Computed properties of In3GaAs2NSb (Cm)

In3GaAs2NSb was derived from In3GaAs3Sb (Cm; itself made from InAs by substitution) by replacing 33.3% of the As by N in an ordered pattern.

Method
r2SCAN: meta-GGA DFT (our DFT code), gave the structure
PBEsol: plane-wave DFT (VASP), relaxed for itself
SevenNet-0: machine-learned potential, relaxed for itself

Computing times, on virtual CPUs of a shared Intel Xeon server
Method | k-points | One run
r2SCAN (our DFT code) | 9×9×5 | 4.8 min on 4 CPUs
r2SCAN (VASP) | 9×9×5 | not given
PBEsol (VASP) | 9×9×5 | not given
SCAN+rVV10 (VASP) | 9×9×5 | not given
HSE06 (our DFT code) | 9×9×5 | 5.6 min on 12 CPUs
SevenNet-0 | n/a | under 1 s on 1 CPU
One run is the wall time to compute the 8-atom cell from scratch, at fixed geometry with those k-points, plus any analysis of its bands, orbitals and charges, which differs between methods.

A machine-learned potential finds that this structure, once disturbed, distorts and gains at least 53 meV per atom. The density of states is a broadened average over interpolated bands, and can be 20% or more from the value at the Fermi level itself.

Structure
Monoclinic, Cm (No. 8), with a = 13.876 Å, b = 4.032 Å, c = 7.226 Å, β = 100.0°
Ga 2a (0.4602, 0, 0.868)
N 2a (0.9954, 0, 0.997)
As 2a (0.4969, 0, 0.517), 2a (0.7464, 0, 0.227)
In 2a (0.9429, 0, 0.275), 2a (0.1541, 0, 0.053), 2a (0.6864, 0, 0.540)
Sb 2a (0.2677, 0, 0.774)

Properties
Formation energy (eV/atom): r2SCAN gives −0.042, PBEsol gives 0.062, SevenNet-0 gives 0.029
Volume per atom (Å³): r2SCAN gives 24.88, PBEsol gives 24.50, SevenNet-0 gives 26.12
Density of states within 0.4 eV of E_F (states/eV per atom): r2SCAN gives 0.17, PBEsol gives 0.21

It has no band gap in r2SCAN. It has none in HSE06 either.

Stability
At 0 K, SevenNet-0 finds it unstable, with imaginary vibration at the zone centre (down to 102i cm⁻¹).